Relaxed structures: TiNbAu8

In TiNbAu8, every Au atom was replaced by Cu, Pd or Cd. Each began in the structure of TiNbAu8, and the atoms and the lattice relaxed within its symmetry.

TiNbAu8 (P4/m), spin-polarized, relaxed in PBEsol:
{"group": "P4/m", "cell": {"a": 6.409, "c": 4.075}, "sites": [["Au", "4j", 0.2053, 0.6031, 0], ["Au", "4k", 0.108, 0.2965, 0.5], ["Nb", "1a", 0, 0, 0], ["Ti", "1d", 0.5, 0.5, 0.5]]}

TiNbCu8 (P4/m), relaxed in r2SCAN:
{"group": "P4/m", "cell": {"a": 5.695, "c": 3.879}, "sites": [["Cu", "4j", 0.1993, 0.5869, 0], ["Cu", "4k", 0.094, 0.3039, 0.5], ["Nb", "1a", 0, 0, 0], ["Ti", "1d", 0.5, 0.5, 0.5]]}

TiNbCd8 (P4/m), spin-polarized, relaxed in r2SCAN (doubtful):
{"group": "P4/m", "cell": {"a": 6.859, "c": 4.395}, "sites": [["Cd", "4j", 0.2053, 0.5977, 0], ["Cd", "4k", 0.0936, 0.2968, 0.5], ["Nb", "1a", 0, 0, 0], ["Ti", "1d", 0.5, 0.5, 0.5]]}

TiNbCd8 (P4/m), held on the lattice of TiNbAu8, spin-polarized, relaxed in PBEsol:
{"group": "P4/m", "cell": {"a": 6.409, "c": 4.075}, "sites": [["Cd", "4j", 0.2034, 0.5914, 0], ["Cd", "4k", 0.0968, 0.2994, 0.5], ["Nb", "1a", 0, 0, 0], ["Ti", "1d", 0.5, 0.5, 0.5]]}

TiNbCd8 (P4/m), held on the lattice of TiNbAu8, spin-polarized, relaxed in r2SCAN (doubtful):
{"group": "P4/m", "cell": {"a": 6.556, "c": 4.013}, "sites": [["Cd", "4j", 0.2036, 0.5926, 0], ["Cd", "4k", 0.0949, 0.2994, 0.5], ["Nb", "1a", 0, 0, 0], ["Ti", "1d", 0.5, 0.5, 0.5]]}
